Relaxed structures: AuCu2Zn

In AuCu2Zn, one Au atom in 8 was replaced by Ga, Pd or In. All runs used one cell of 32 atoms, in which the atoms and the lattice relaxed.

AuCu2Zn (I4/mmm), relaxed in r2SCAN:
{"group": "I4/mmm", "cell": {"a": 3.803, "c": 7.497}, "sites": [["Au", "2a", 0, 0, 0], ["Cu", "4d", 0, 0.5, 0.25], ["Zn", "2b", 0, 0, 0.5]]}

AuCu2Zn (I4/mmm), relaxed in PBEsol:
{"group": "I4/mmm", "cell": {"a": 3.784, "c": 7.451}, "sites": [["Au", "2a", 0, 0, 0], ["Cu", "4d", 0, 0.5, 0.25], ["Zn", "2b", 0, 0, 0.5]]}

AuCu2Zn (I4/mmm), relaxed in r2SCAN+D3(BJ)-ATM:
{"group": "I4/mmm", "cell": {"a": 3.793, "c": 7.471}, "sites": [["Au", "2a", 0, 0, 0], ["Cu", "4d", 0, 0.5, 0.25], ["Zn", "2b", 0, 0, 0.5]]}

AuCu2Zn (I4/mmm), relaxed in HSE06:
{"group": "I4/mmm", "cell": {"a": 3.84, "c": 7.582}, "sites": [["Au", "2a", 0, 0, 0], ["Cu", "4d", 0, 0.5, 0.25], ["Zn", "2b", 0, 0, 0.5]]}

AuCu2Zn (I4/mmm), relaxed in HSE12s:
{"group": "I4/mmm", "cell": {"a": 3.842, "c": 7.64}, "sites": [["Au", "2a", 0, 0, 0], ["Cu", "4d", 0, 0.5, 0.25], ["Zn", "2b", 0, 0, 0.5]]}

Ga substituting for Au in AuCu2Zn (I4/mmm), 1 in 8, relaxed in r2SCAN:
{"group": "I4/mmm", "cell": {"a": 7.6, "c": 14.924}, "sites": [["Au", "2b", 0, 0, 0.5], ["Au", "4c", 0, 0.5, 0], ["Au", "8f", 0.25, 0.25, 0.25], ["Cu", "16n", 0, 0.2427, 0.122], ["Cu", "16n", 0, 0.2514, 0.3749], ["Ga", "2a", 0, 0, 0], ["Zn", "4d", 0, 0.5, 0.25], ["Zn", "4e", 0, 0, 0.2522], ["Zn", "8h", 0.2491, 0.2491, 0.5]]}

Ga substituting for Au in AuCu2Zn (I4/mmm), 1 in 8, relaxed in PBEsol:
{"group": "I4/mmm", "cell": {"a": 7.565, "c": 14.826}, "sites": [["Au", "2b", 0, 0, 0.5], ["Au", "4c", 0, 0.5, 0], ["Au", "8f", 0.25, 0.25, 0.25], ["Cu", "16n", 0, 0.2432, 0.1222], ["Cu", "16n", 0, 0.2513, 0.3749], ["Ga", "2a", 0, 0, 0], ["Zn", "4d", 0, 0.5, 0.25], ["Zn", "4e", 0, 0, 0.252], ["Zn", "8h", 0.2488, 0.2488, 0.5]]}

Ga substituting for Au in AuCu2Zn (I4/mmm), 1 in 8, relaxed in r2SCAN+D3(BJ)-ATM:
{"group": "I4/mmm", "cell": {"a": 7.578, "c": 14.874}, "sites": [["Au", "2b", 0, 0, 0.5], ["Au", "4c", 0, 0.5, 0], ["Au", "8f", 0.25, 0.25, 0.25], ["Cu", "16n", 0, 0.2427, 0.1221], ["Cu", "16n", 0, 0.2514, 0.3749], ["Ga", "2a", 0, 0, 0], ["Zn", "4d", 0, 0.5, 0.25], ["Zn", "4e", 0, 0, 0.2523], ["Zn", "8h", 0.2492, 0.2492, 0.5]]}

Ga substituting for Au in AuCu2Zn (I4/mmm), 1 in 8, relaxed in HSE06:
{"group": "I4/mmm", "cell": {"a": 7.652, "c": 15.196}, "sites": [["Au", "2b", 0, 0, 0.5], ["Au", "4c", 0, 0.5, 0], ["Au", "8f", 0.25, 0.25, 0.25], ["Cu", "16n", 0, 0.2436, 0.1223], ["Cu", "16n", 0, 0.2514, 0.3748], ["Ga", "2a", 0, 0, 0], ["Zn", "4d", 0, 0.5, 0.25], ["Zn", "4e", 0, 0, 0.2521], ["Zn", "8h", 0.2484, 0.2484, 0.5]]}

Pd substituting for Au in AuCu2Zn (I4/mmm), 1 in 8, relaxed in r2SCAN:
{"group": "I4/mmm", "cell": {"a": 7.572, "c": 15.03}, "sites": [["Au", "2b", 0, 0, 0.5], ["Au", "4c", 0, 0.5, 0], ["Au", "8f", 0.25, 0.25, 0.25], ["Cu", "16n", 0, 0.2478, 0.1242], ["Cu", "16n", 0, 0.2498, 0.3752], ["Pd", "2a", 0, 0, 0], ["Zn", "4d", 0, 0.5, 0.25], ["Zn", "4e", 0, 0, 0.249], ["Zn", "8h", 0.2459, 0.2459, 0]]}

Pd substituting for Au in AuCu2Zn (I4/mmm), 1 in 8, relaxed in PBEsol:
{"group": "I4/mmm", "cell": {"a": 7.535, "c": 14.93}, "sites": [["Au", "2b", 0, 0, 0.5], ["Au", "4c", 0, 0.5, 0], ["Au", "8f", 0.25, 0.25, 0.25], ["Cu", "16n", 0, 0.2479, 0.1242], ["Cu", "16n", 0, 0.2499, 0.3752], ["Pd", "2a", 0, 0, 0], ["Zn", "4d", 0, 0.5, 0.25], ["Zn", "4e", 0, 0, 0.2493], ["Zn", "8h", 0.2461, 0.2461, 0]]}

Pd substituting for Au in AuCu2Zn (I4/mmm), 1 in 8, relaxed in r2SCAN+D3(BJ)-ATM:
{"group": "I4/mmm", "cell": {"a": 7.552, "c": 14.977}, "sites": [["Au", "2b", 0, 0, 0.5], ["Au", "4c", 0, 0.5, 0], ["Au", "8f", 0.25, 0.25, 0.25], ["Cu", "16n", 0, 0.2478, 0.1242], ["Cu", "16n", 0, 0.2498, 0.3752], ["Pd", "2a", 0, 0, 0], ["Zn", "4d", 0, 0.5, 0.25], ["Zn", "4e", 0, 0, 0.2491], ["Zn", "8h", 0.246, 0.246, 0]]}

Pd substituting for Au in AuCu2Zn (I4/mmm), 1 in 8, relaxed in HSE06:
{"group": "I4/mmm", "cell": {"a": 7.641, "c": 15.232}, "sites": [["Au", "2b", 0, 0, 0.5], ["Au", "4c", 0, 0.5, 0], ["Au", "8f", 0.25, 0.25, 0.25], ["Cu", "16n", 0, 0.2481, 0.1243], ["Cu", "16n", 0, 0.2498, 0.3753], ["Pd", "2a", 0, 0, 0], ["Zn", "4d", 0, 0.5, 0.25], ["Zn", "4e", 0, 0, 0.2491], ["Zn", "8h", 0.2456, 0.2456, 0]]}

In substituting for Au in AuCu2Zn (I4/mmm), 1 in 8, relaxed in r2SCAN:
{"group": "I4/mmm", "cell": {"a": 7.634, "c": 15.022}, "sites": [["Au", "2b", 0, 0, 0.5], ["Au", "4c", 0, 0.5, 0], ["Au", "8f", 0.25, 0.25, 0.25], ["Cu", "16n", 0, 0.2498, 0.3743], ["Cu", "16n", 0, 0.2515, 0.1251], ["In", "2a", 0, 0, 0], ["Zn", "4d", 0, 0.5, 0.25], ["Zn", "4e", 0, 0, 0.2498], ["Zn", "8h", 0.2441, 0.2441, 0.5]]}

In substituting for Au in AuCu2Zn (I4/mmm), 1 in 8, relaxed in PBEsol:
{"group": "I4/mmm", "cell": {"a": 7.594, "c": 14.929}, "sites": [["Au", "2b", 0, 0, 0.5], ["Au", "4c", 0, 0.5, 0], ["Au", "8f", 0.25, 0.25, 0.25], ["Cu", "16n", 0, 0.2498, 0.3743], ["Cu", "16n", 0, 0.2516, 0.1252], ["In", "2a", 0, 0, 0], ["Zn", "4d", 0, 0.5, 0.25], ["Zn", "4e", 0, 0, 0.2499], ["Zn", "8h", 0.2443, 0.2443, 0.5]]}

In substituting for Au in AuCu2Zn (I4/mmm), 1 in 8, relaxed in r2SCAN+D3(BJ)-ATM:
{"group": "I4/mmm", "cell": {"a": 7.61, "c": 14.975}, "sites": [["Au", "2b", 0, 0, 0.5], ["Au", "4c", 0, 0.5, 0], ["Au", "8f", 0.25, 0.25, 0.25], ["Cu", "16n", 0, 0.2498, 0.3743], ["Cu", "16n", 0, 0.2514, 0.1251], ["In", "2a", 0, 0, 0], ["Zn", "4d", 0, 0.5, 0.25], ["Zn", "4e", 0, 0, 0.2499], ["Zn", "8h", 0.2443, 0.2443, 0.5]]}

In substituting for Au in AuCu2Zn (I4/mmm), 1 in 8, relaxed in HSE06:
{"group": "I4/mmm", "cell": {"a": 7.686, "c": 15.293}, "sites": [["Au", "2b", 0, 0, 0.5], ["Au", "4c", 0, 0.5, 0], ["Au", "8f", 0.25, 0.25, 0.25], ["Cu", "16n", 0, 0.2499, 0.3742], ["Cu", "16n", 0, 0.2515, 0.1251], ["In", "2a", 0, 0, 0], ["Zn", "4d", 0, 0.5, 0.25], ["Zn", "4e", 0, 0, 0.2499], ["Zn", "8h", 0.2434, 0.2434, 0.5]]}

In substituting for Au in AuCu2Zn (I4/mmm), 1 in 8, relaxed in HSE12s:
{"group": "I4/mmm", "cell": {"a": 7.698, "c": 15.374}, "sites": [["Au", "2b", 0, 0, 0.5], ["Au", "4c", 0, 0.5, 0], ["Au", "8f", 0.25, 0.25, 0.25], ["Cu", "16n", 0, 0.25, 0.3742], ["Cu", "16n", 0, 0.2517, 0.1251], ["In", "2a", 0, 0, 0], ["Zn", "4d", 0, 0.5, 0.25], ["Zn", "4e", 0, 0, 0.2497], ["Zn", "8h", 0.2432, 0.2432, 0.5]]}
